Sr2MnGe3 (Pnnm)

The starting structure is that of LiSr2Ge3 (Pnnm), with Li replaced by Mn.

Method
VASP relaxed the atoms and the lattice in PBE, with PBE PAW potentials (Mn_pv, Ge_d, Sr_sv), a 520 eV cutoff, Gaussian smearing of 0.1 eV and 2×2×6 k-points along the computed cell's own vectors. The spins are collinear and spin–orbit coupling is left out, so no moment has an orbital part. An atom's moment is the part within a sphere round it, so the atoms' moments needn't add up to the cell's. In a test, such moments on V to Ni lay typically 0.2 to 0.4 μB from measured ordered moments. In a test, a search of spin orders like the one below ended with antiparallel spins for three in four known antiferromagnets, and with parallel ones for seven in eight ferromagnets.

Computing times, on virtual CPUs of a shared server
Method | k-points | Work | Runs | Total CPU time
PBE (VASP) | 2×2×6 | 1 cell of 24 atoms, relaxed | 18 | 30 h
A total includes any relaxation, mostly from another method's geometry, and further runs for band edges, spin states, other properties or references, whose cells and meshes can differ.

The PBE formation energy is against the pure elements, each relaxed by the same method, and has no fitted corrections. In a test on known compounds, such values lay typically 0.05 eV per atom from measured enthalpies, and over 0.18 in one case of ten. It doesn't show whether the crystal is stable against other compounds.

Results
Net spin moment of the 24-atom cell: PBE gives 0.00 μB
Formation energy: PBE gives −0.366 eV/atom
Volume: PBE gives 24.55 Å³ per atom

In PBE the state given has antiparallel spins that cancel, and no gap or one of under 0.1 eV. Its spins started with sizes of 4 μB on Mn. The crystal was first relaxed from a start with parallel spins, and two other patterns of signs were then tried at that geometry. The lower lay 18 meV per atom of Mn below the first state, so it was relaxed in its turn and is the one given. The first had parallel spins, with a net moment of 15.20 μB for this cell. An order that wasn't tried may lie lower. The relaxation kept the symmetry of the atoms and their starting spins. Any distortions of under 0.02 Å were then averaged out.

Structure
The crystal is orthorhombic (Pnnm). Its 24-atom cell in POSCAR format:
Sr2MnGe3
1.0
11.5036 0 0
0 11.5183 0
0 0 4.4472
Mn Ge Sr
4 12 8
Direct
0.1336 0.2103 0.5
0.8664 0.7897 0.5
0.6336 0.2897 0
0.3664 0.7103 0
0.5311 0.3925 0.5
0.4689 0.6075 0.5
0.0311 0.1075 0
0.9689 0.8925 0
0.7464 0.3617 0.5
0.2536 0.6383 0.5
0.2464 0.1383 0
0.7536 0.8617 0
0.1116 0.4414 0.5
0.8884 0.5586 0.5
0.6116 0.0586 0
0.3884 0.9414 0
0.5608 0.8544 0.5
0.4392 0.1456 0.5
0.0608 0.6456 0
0.9392 0.3544 0
0.8207 0.0816 0.5
0.1793 0.9184 0.5
0.3207 0.4184 0
0.6793 0.5816 0

Spin moments in μB, in the same order of atoms:
PBE: 3.71 −3.71 −3.71 3.71 0.05 −0.05 −0.05 0.05 0.04 −0.04 −0.04 0.04 −0.03 0.03 0.03 −0.03 0.00 0.00 0.00 0.00 0.00 0.00 0.00 0.00